Orthorhombic Na4Si3Ge from first principles

This crystal was modelled from Sr4Ga3Ge (Pmm2) by replacing Sr by Na, then replacing Ga by Si.

We optimised the atoms and lattice with plane-wave PBEsol in GPAW, keeping the symmetry. For comparison we relaxed it with the machine-learned potential PET-OMAD-S and r2SCAN (VASP).

Computing times, on virtual CPUs of a shared Intel Xeon server
Method | k-points | One run
PBEsol (GPAW) | 8×8×4 | 2.3 min on 2 CPUs
MS0 (VASP) | 8×8×4 | not given
r2SCAN (VASP) | 8×8×4 | not given
PET-OMAD-S | n/a | under 1 s on 1 CPU
One run is the wall time to compute the 8-atom cell from scratch, at fixed geometry with those k-points, plus any analysis of its bands, orbitals and charges, which differs between methods.

The density of states is a broadened average over interpolated bands, and can be 20% or more from the value at the Fermi level itself.

{"space_group": "Pmm2 (No. 25)", "abc_angstrom": [3.827, 4.612, 10.69], "angles": [90, 90, 90], "sites": [["Si", "1a", 0, 0, 0.7026], ["Si", "1b", 0, 0.5, 0.2055], ["Si", "1c", 0.5, 0, 0.5771], ["Ge", "1d", 0.5, 0.5, 0.0729], ["Na", "1a", 0, 0, 0.99], ["Na", "1b", 0, 0.5, 0.4909], ["Na", "1c", 0.5, 0, 0.29], ["Na", "1d", 0.5, 0.5, 0.7868]]}

At 0 K, PET-OMAD-S finds no imaginary vibration in a supercell of 64 atoms.

Formation energy (eV/atom): PBEsol gives 0.008, PET-OMAD-S gives −0.003, r2SCAN gives −0.047
Volume per atom (Å³): PBEsol gives 23.59, PET-OMAD-S gives 23.60, r2SCAN gives 23.77
Bulk modulus (GPa): PET-OMAD-S gives 29
Density of states at E_F (states/eV per atom): PBEsol gives 0.27, r2SCAN gives 0.26

It has no band gap in PBEsol, and the states at the Fermi level are mainly Si p. Local-orbital PBEsol in the program SIESTA has no result, as it relaxes the parent to another structure.

A sample of this composition has been made, with a cell that fits C2/c (Baranowski et al., 2014).